Computed properties of InCuO (C2/c)

The starting structure is that of Cu2O (Pn-3m), with 1/2 of the Cu replaced by In in one ordered arrangement.

How was it computed?
r2SCAN: meta-GGA DFT (VASP), gave the structure
PBEsol: plane-wave DFT (VASP), relaxed for itself

Computing times, on virtual CPUs of a shared server
Method | k-points | One run
r2SCAN (VASP) | 7×7×4 | not given
r2SCAN (GPAW) | 7×7×4 | 11 min on 8 CPUs
PBEsol (VASP) | 7×7×4 | not given
One run is the wall time to compute the 12-atom cell from scratch, at fixed geometry with those k-points, plus any analysis of its bands, orbitals and charges, which differs between methods.

A machine-learned potential finds that this structure, once disturbed, distorts and gains at least 66 meV per atom. The density of states is a broadened average over interpolated bands, and can be 20% or more from the value at the Fermi level itself. The k-mesh alone can make changes of about 3% in the density of states, so its trend here is hardly resolved.

Where are the atoms?
The crystal is monoclinic (C2/c). Its primitive cell in POSCAR format:
InCuO
1.0
3.4282 -3.2231 -0.4475
3.4282 3.2231 -0.4475
-1.2344 0 9.9946
O Cu In
4 4 4
Direct
0.1967 0.314 0.1335
0.8033 0.686 0.8665
0.314 0.1967 0.6335
0.686 0.8033 0.3665
0 0.5 0
0.4071 0.5929 0.25
0.5 0 0.5
0.5929 0.4071 0.75
0.9596 0.0404 0.25
0.5 0 0
0 0.5 0.5
0.0404 0.9596 0.75

What does the calculation predict?
Property | Method and value
Formation energy (eV/atom) | r2SCAN gives −0.541, PBEsol gives −0.458
Volume per atom (Å³) | r2SCAN gives 18.11, PBEsol gives 17.84
Density of states within 0.4 eV of E_F (states/eV per atom) | r2SCAN gives 0.17, PBEsol gives 0.20

It has no band gap in r2SCAN. The machine-learned potential MACE-MPA-0 has no result, as it relaxes the crystal to another structure.